Trigonal Hg2SbBr from first principles

Hg2SbBr was built from Hg2AsBr (R3m; itself made from HgTe by substitution) by replacing As by Sb.

Method
PBE+D3(BJ): plane-wave DFT (VASP), gave the structure

Computing times, on virtual CPUs of a shared server
Method | k-points | One run
PBE+D3(BJ) (VASP) | 10×10×10 | 3.2 min on 1 CPU
One run is the wall time to compute the 4-atom cell from scratch, at fixed geometry with those k-points, plus any analysis of its bands, orbitals and charges, which differs between methods.

A machine-learned potential finds that this structure, once disturbed, distorts and gains at least 67 meV per atom. The density of states is a broadened average over interpolated bands, and can be 20% or more from the value at the Fermi level itself. The formation energy's elemental references include the Br2 molecule. The Fermi velocity is from interpolated bands, which at times puts it 10 to 20% too low.

Structure
The crystal is trigonal (R3m). Its primitive cell in extended XYZ format, in Å:
4
Lattice="-4.7619 0 0 2.381 -4.1239 0 2.381 1.3746 7.2446" pbc="T T T"
Sb -2.381 -1.375 0.618
Br 0 -2.749 4.6
Hg 0 0 0.497
Hg -2.381 -1.375 3.34

Properties
Formation energy (eV/atom): PBE+D3(BJ) gives −0.130
Volume per atom (Å³): PBE+D3(BJ) gives 35.57
Density of states at E_F (states/eV per atom): PBE+D3(BJ) gives 0.17
Mean Fermi velocity (10⁵ m/s): PBE+D3(BJ) gives 3.5

It has no band gap in PBE+D3(BJ).